Crystal record: Cu5In4Sn (Cm)

The starting structure is that of In (P6_3/mmc), with 1/2 of the In replaced by Cu and 1/10 of the In replaced by Sn in one ordered arrangement.

Method
We optimised the atoms and lattice with plane-wave r2SCAN in VASP, keeping the symmetry. For comparison we relaxed it with PBEsol (VASP) and the machine-learned potential PET-OMat-S.

Computing times, on virtual CPUs of a shared Intel Xeon server
Method | k-points | One run
r2SCAN (VASP) | 9×5×9 | not given
r2SCAN (GPAW) | 9×5×9 | 20 min on 8 CPUs
PBEsol (VASP) | 9×5×9 | not given
rSCAN (VASP) | 9×5×9 | not given
PET-OMat-S | n/a | under 1 s on 1 CPU
One run is the wall time to compute the 10-atom cell from scratch, at fixed geometry with those k-points, plus any analysis of its bands, orbitals and charges, which differs between methods.

A machine-learned potential finds that this structure, once disturbed, distorts and gains at least 34 meV per atom. The density of states is a broadened average over interpolated bands, and can be 20% or more from the value at the Fermi level itself.

Properties
Method | Formation energy (eV/atom) | Volume per atom (Å³) | Density of states at E_F (states/eV per atom)
r2SCAN | 0.083 | 17.99 | 0.28
PBEsol | 0.066 | 17.59 | 0.29
PET-OMat-S | 0.068 | 18.51 | n/a

It has no band gap in r2SCAN.

Stability
At 0 K, PET-OMat-S finds almost no stiffness against one strain. In r2SCAN it is unstable against its elements.

Structure
data_Cu5In4Sn
_symmetry_space_group_name_H-M 'Cm'
_symmetry_Int_Tables_number 8
_cell_length_a 18.245
_cell_length_b 3.072
_cell_length_c 6.42
_cell_angle_alpha 90
_cell_angle_beta 91.2
_cell_angle_gamma 90
loop_
_atom_site_label
_atom_site_fract_x
_atom_site_fract_y
_atom_site_fract_z
Cu1 0.2977 0 0.3858
Cu2 0.2825 0 0.7875
Cu3 0.7059 0 0.5464
Cu4 0.1471 0 0.8087
Cu5 0.4672 0 0.3071
In1 0.8738 0 0.0743
In2 0.7071 0 0.1134
In3 0.0839 0 0.4298
In4 0.5357 0 0.9389
Sn1 0.8992 0 0.6081